MnCo2Al4 (P4/mmm)

MnCo2Al4 was derived from MnCo2Ga4 (P4/mmm) by replacing Ga by Al.

Method
Structure relaxed by PBEsol in the program VASP. Relaxed separately: the machine-learned potential PET-OMat-S.

Computing times, on virtual CPUs of a shared AMD EPYC server
Method | k-points | One run
PBEsol (VASP) | 10×10×7 | not given
MVS (VASP) | 10×10×7 | not given
r2SCAN (GPAW) | 10×10×7 | 16 min on 8 CPUs
PET-OMat-S | n/a | under 1 s on 1 CPU
PBEsol+DMFT (w2dynamics) | 10×10×6 | not given
One run is the wall time to compute the 7-atom cell from scratch, at fixed geometry with those k-points, plus any analysis of its bands, orbitals and charges, which differs between methods. DMFT's k-points and times are for primitive cells, which can have fewer atoms, and one run covers its bands and all the iterations of its loop.

The formation energy's elemental references include antiferromagnetic fcc Mn. The anisotropy is the energy with the spins across an axis, as a mean over such directions, less that with them along it. Here that axis is the crystal's main axis of symmetry. It is the spin-orbit part alone, with no dipolar or shape energy, for a perfectly ordered crystal at 0 K, from the magnetic force theorem on a finer k-mesh than the one listed (in the first method, 16×16×11). In tests on 17 metals, PBEsol gave the measured sign for 16, but came within a factor of two for only 10. Bulk MnCo2Al4 (MnCo2Al4) was computed with parallel spins. At its relaxed geometry under PBEsol, the lower of two antiparallel starts ends about 30 meV per magnetic atom lower, so the moment, gap and stability given are not the ground state's. The k-mesh alone can make changes of about 3% in the density of states, so its trend here is hardly resolved.

Structure
The crystal is tetragonal (P4/mmm). Its primitive cell in extended XYZ format, in Å:
7
Lattice="3.9853 0 0 0 3.9853 0 0 0 5.7002" pbc="T T T"
Mn 0 0 0
Co 0 0 2.85
Co 1.993 1.993 0
Al 0 1.993 1.492
Al 0 1.993 4.208
Al 1.993 0 1.492
Al 1.993 0 4.208

Properties
Property | Method and value
Formation energy (eV/atom) | PBEsol gives −0.419, PET-OMat-S gives −0.443
Spin moment per atom (μB) | PBEsol gives 0.20
Volume per atom (Å³) | PBEsol gives 12.93, PET-OMat-S gives 13.32
Magnetocrystalline anisotropy (positive for an easy axis), in meV/atom | PBEsol gives 0.023

It has no band gap in PBEsol, and the states at the Fermi level are mainly Mn d and Co d. MVS in the program VASP disagrees on the spin moment per atom, giving 0.47 μB. Dynamical mean-field theory (PBEsol+DMFT in w2dynamics; U = 7.3 eV and J = 0.88 eV on Co d; U = 6 eV and J = 0.76 eV on Mn d) describes the paramagnet at 600 K. Such results depend on U and J. The paramagnet is a metal whose quasiparticles are damped, so its mass enhancement is rough. It has a mass enhancement of 2.7 and unscreened d moments of up to 1.5 μB.

Stability
At 0 K, PET-OMat-S finds no imaginary vibration in a supercell of 56 atoms.